Relaxed structures: ZnO

One point defect at a time was put into ZnO: O vacancy; Zn vacancy. The perfect cell has 32 atoms. Its lattice was held, and the atoms relaxed.

A neutral O vacancy in ZnO (P42/mnm), 32-atom cell, relaxed in LDA (VASP):
{"group": "Imm2", "cell": {"a": 7.718, "b": 12.856, "c": 7.718}, "sites": [["O", "2a", 0, 0, 0.8239], ["O", "2b", 0, 0.5, 0.1843], ["O", "2b", 0, 0.5, 0.8189], ["O", "4d", 0, 0.2461, 0.1846], ["O", "4d", 0, 0.2487, 0.8169], ["O", "8e", 0.1789, 0.124, 0.4917], ["O", "8e", 0.1854, 0.3774, 0.5031], ["Zn", "4c", 0.1693, 0, 0.0211], ["Zn", "4c", 0.1814, 0.5, 0.0013], ["Zn", "4d", 0, 0.1094, 0.3012], ["Zn", "4d", 0, 0.1236, 0.6786], ["Zn", "4d", 0, 0.3735, 0.3206], ["Zn", "4d", 0, 0.3749, 0.6831], ["Zn", "8e", 0.1831, 0.2505, 0.9992]]}

A neutral Zn vacancy in ZnO (P42/mnm), 32-atom cell, spin-polarized, relaxed in LDA (VASP):
{"group": "Imm2", "cell": {"a": 7.718, "b": 12.856, "c": 7.718}, "sites": [["O", "4c", 0.1786, 0.5, 0.0047], ["O", "4c", 0.2038, 0, 0.9677], ["O", "4d", 0, 0.1235, 0.6858], ["O", "4d", 0, 0.1326, 0.3298], ["O", "4d", 0, 0.3717, 0.3176], ["O", "4d", 0, 0.3746, 0.6824], ["O", "8e", 0.1814, 0.2517, 0.0012], ["Zn", "2a", 0, 0, 0.8337], ["Zn", "2b", 0, 0.5, 0.1911], ["Zn", "2b", 0, 0.5, 0.8191], ["Zn", "4d", 0, 0.2465, 0.1823], ["Zn", "4d", 0, 0.2491, 0.8176], ["Zn", "8e", 0.1805, 0.1223, 0.4984], ["Zn", "8e", 0.1832, 0.3733, 0.5]]}
